Relaxed structures: PbSnSeTe

Biaxial strain was applied to PbSnSeTe in the (001) plane. Positive strain is tensile. Indices refer to the conventional cell of the ordered crystal (Pmm2). The atoms and the rest of the lattice relaxed, so that the only stress is the imposed one.

PbSnSeTe (Pmm2), relaxed in r2SCAN (VASP):
{"group": "Pmm2", "cell": {"a": 4.415, "b": 6.323, "c": 8.989}, "sites": [["Pb", "1a", 0, 0, 0.0164], ["Pb", "1a", 0, 0, 0.4918], ["Se", "1b", 0, 0.5, 0.9831], ["Se", "1c", 0.5, 0, 0.2446], ["Sn", "1d", 0.5, 0.5, 0.2533], ["Sn", "1d", 0.5, 0.5, 0.779], ["Te", "1b", 0, 0.5, 0.485], ["Te", "1c", 0.5, 0, 0.7467]]}

PbSnSeTe (Pmm2), relaxed in PBEsol (VASP):
{"group": "Pmm2", "cell": {"a": 4.368, "b": 6.233, "c": 8.758}, "sites": [["Pb", "1a", 0, 0, 0.0118], ["Pb", "1a", 0, 0, 0.4857], ["Se", "1b", 0, 0.5, 0.9975], ["Se", "1c", 0.5, 0, 0.2473], ["Sn", "1d", 0.5, 0.5, 0.2425], ["Sn", "1d", 0.5, 0.5, 0.7683], ["Te", "1b", 0, 0.5, 0.4984], ["Te", "1c", 0.5, 0, 0.7484]]}

PbSnSeTe (Pmm2), relaxed in SOGGA (VASP):
{"group": "Pmm2", "cell": {"a": 4.343, "b": 6.195, "c": 8.702}, "sites": [["Pb", "1a", 0, 0, 0.0118], ["Pb", "1a", 0, 0, 0.4853], ["Se", "1b", 0, 0.5, 0.9979], ["Se", "1c", 0.5, 0, 0.2473], ["Sn", "1d", 0.5, 0.5, 0.2421], ["Sn", "1d", 0.5, 0.5, 0.7681], ["Te", "1b", 0, 0.5, 0.4993], ["Te", "1c", 0.5, 0, 0.7482]]}

PbSnSeTe (Pmm2), -1.2% biaxial strain in the (001) plane, relaxed in r2SCAN (VASP):
{"group": "Pmm2", "cell": {"a": 4.36, "b": 6.247, "c": 9.073}, "sites": [["Pb", "1a", 0, 0, 0.0169], ["Pb", "1a", 0, 0, 0.4925], ["Se", "1b", 0, 0.5, 0.9827], ["Se", "1c", 0.5, 0, 0.2446], ["Sn", "1d", 0.5, 0.5, 0.2535], ["Sn", "1d", 0.5, 0.5, 0.7787], ["Te", "1b", 0, 0.5, 0.4847], ["Te", "1c", 0.5, 0, 0.7465]]}

PbSnSeTe (Pmm2), -1.2% biaxial strain in the (001) plane, relaxed in PBEsol (VASP):
{"group": "Pmm2", "cell": {"a": 4.316, "b": 6.158, "c": 8.838}, "sites": [["Pb", "1a", 0, 0, 0.0117], ["Pb", "1a", 0, 0, 0.4856], ["Se", "1b", 0, 0.5, 0.9973], ["Se", "1c", 0.5, 0, 0.2474], ["Sn", "1d", 0.5, 0.5, 0.243], ["Sn", "1d", 0.5, 0.5, 0.7681], ["Te", "1b", 0, 0.5, 0.4986], ["Te", "1c", 0.5, 0, 0.7483]]}

PbSnSeTe (Pmm2), -1.2% biaxial strain in the (001) plane, relaxed in SOGGA (VASP):
{"group": "Pmm2", "cell": {"a": 4.291, "b": 6.121, "c": 8.782}, "sites": [["Pb", "1a", 0, 0, 0.0112], ["Pb", "1a", 0, 0, 0.4848], ["Se", "1b", 0, 0.5, 0.9987], ["Se", "1c", 0.5, 0, 0.2475], ["Sn", "1d", 0.5, 0.5, 0.242], ["Sn", "1d", 0.5, 0.5, 0.7672], ["Te", "1b", 0, 0.5, 0.5004], ["Te", "1c", 0.5, 0, 0.7481]]}

PbSnSeTe (Pmm2), +1.2% biaxial strain in the (001) plane, relaxed in r2SCAN (VASP):
{"group": "Pmm2", "cell": {"a": 4.466, "b": 6.399, "c": 8.92}, "sites": [["Pb", "1a", 0, 0, 0.0163], ["Pb", "1a", 0, 0, 0.4918], ["Se", "1b", 0, 0.5, 0.9831], ["Se", "1c", 0.5, 0, 0.2447], ["Sn", "1d", 0.5, 0.5, 0.2531], ["Sn", "1d", 0.5, 0.5, 0.7792], ["Te", "1b", 0, 0.5, 0.4848], ["Te", "1c", 0.5, 0, 0.747]]}

PbSnSeTe (Pmm2), +1.2% biaxial strain in the (001) plane, relaxed in PBEsol (VASP):
{"group": "Pmm2", "cell": {"a": 4.421, "b": 6.307, "c": 8.678}, "sites": [["Pb", "1a", 0, 0, 0.0118], ["Pb", "1a", 0, 0, 0.4852], ["Se", "1b", 0, 0.5, 0.9978], ["Se", "1c", 0.5, 0, 0.2471], ["Sn", "1d", 0.5, 0.5, 0.2424], ["Sn", "1d", 0.5, 0.5, 0.7688], ["Te", "1b", 0, 0.5, 0.4986], ["Te", "1c", 0.5, 0, 0.7483]]}

PbSnSeTe (Pmm2), +1.2% biaxial strain in the (001) plane, relaxed in SOGGA (VASP):
{"group": "Pmm2", "cell": {"a": 4.395, "b": 6.27, "c": 8.619}, "sites": [["Pb", "1a", 0, 0, 0.0115], ["Pb", "1a", 0, 0, 0.4845], ["Se", "1b", 0, 0.5, 0], ["Se", "1c", 0.5, 0, 0.2479], ["Sn", "1d", 0.5, 0.5, 0.24], ["Sn", "1d", 0.5, 0.5, 0.7665], ["Te", "1b", 0, 0.5, 0.5007], ["Te", "1c", 0.5, 0, 0.7488]]}

PbSnSeTe (Pmm2), +2.4% biaxial strain in the (001) plane, relaxed in r2SCAN (VASP):
{"group": "Pmm2", "cell": {"a": 4.519, "b": 6.475, "c": 8.847}, "sites": [["Pb", "1a", 0, 0, 0.0158], ["Pb", "1a", 0, 0, 0.4909], ["Se", "1b", 0, 0.5, 0.9834], ["Se", "1c", 0.5, 0, 0.2449], ["Sn", "1d", 0.5, 0.5, 0.2531], ["Sn", "1d", 0.5, 0.5, 0.7797], ["Te", "1b", 0, 0.5, 0.485], ["Te", "1c", 0.5, 0, 0.7474]]}

PbSnSeTe (Pmm2), +2.4% biaxial strain in the (001) plane, relaxed in PBEsol (VASP):
{"group": "Pmm2", "cell": {"a": 4.473, "b": 6.382, "c": 8.606}, "sites": [["Pb", "1a", 0, 0, 0.0121], ["Pb", "1a", 0, 0, 0.4851], ["Se", "1b", 0, 0.5, 0.9982], ["Se", "1c", 0.5, 0, 0.2473], ["Sn", "1d", 0.5, 0.5, 0.2416], ["Sn", "1d", 0.5, 0.5, 0.7684], ["Te", "1b", 0, 0.5, 0.4986], ["Te", "1c", 0.5, 0, 0.7487]]}

PbSnSeTe (Pmm2), +2.4% biaxial strain in the (001) plane, relaxed in SOGGA (VASP):
{"group": "Pmm2", "cell": {"a": 4.447, "b": 6.344, "c": 8.55}, "sites": [["Pb", "1a", 0, 0, 0.0119], ["Pb", "1a", 0, 0, 0.4846], ["Se", "1b", 0, 0.5, 0.0001], ["Se", "1c", 0.5, 0, 0.2479], ["Sn", "1d", 0.5, 0.5, 0.2393], ["Sn", "1d", 0.5, 0.5, 0.7664], ["Te", "1b", 0, 0.5, 0.5006], ["Te", "1c", 0.5, 0, 0.749]]}

PbSnSeTe (Pmm2), +2.4% biaxial strain in the (001) plane, other dimensions held, relaxed in r2SCAN (VASP):
{"group": "Pmm2", "cell": {"a": 4.519, "b": 6.475, "c": 8.994}, "sites": [["Pb", "1a", 0, 0, 0.0191], ["Pb", "1a", 0, 0, 0.4951], ["Se", "1b", 0, 0.5, 0.9802], ["Se", "1c", 0.5, 0, 0.2425], ["Sn", "1d", 0.5, 0.5, 0.2546], ["Sn", "1d", 0.5, 0.5, 0.7816], ["Te", "1b", 0, 0.5, 0.4812], ["Te", "1c", 0.5, 0, 0.7457]]}

PbSnSeTe (Pmm2), +2.4% biaxial strain in the (001) plane, other dimensions held, relaxed in PBEsol (VASP):
{"group": "Pmm2", "cell": {"a": 4.473, "b": 6.382, "c": 8.756}, "sites": [["Pb", "1a", 0, 0, 0.0133], ["Pb", "1a", 0, 0, 0.4871], ["Se", "1b", 0, 0.5, 0.9913], ["Se", "1c", 0.5, 0, 0.2455], ["Sn", "1d", 0.5, 0.5, 0.2481], ["Sn", "1d", 0.5, 0.5, 0.7751], ["Te", "1b", 0, 0.5, 0.4925], ["Te", "1c", 0.5, 0, 0.7471]]}

PbSnSeTe (Pmm2), +2.4% biaxial strain in the (001) plane, other dimensions held, relaxed in SOGGA (VASP):
{"group": "Pmm2", "cell": {"a": 4.447, "b": 6.344, "c": 8.703}, "sites": [["Pb", "1a", 0, 0, 0.0119], ["Pb", "1a", 0, 0, 0.4848], ["Se", "1b", 0, 0.5, 0.0035], ["Se", "1c", 0.5, 0, 0.249], ["Sn", "1d", 0.5, 0.5, 0.2359], ["Sn", "1d", 0.5, 0.5, 0.762], ["Te", "1b", 0, 0.5, 0.5027], ["Te", "1c", 0.5, 0, 0.7503]]}
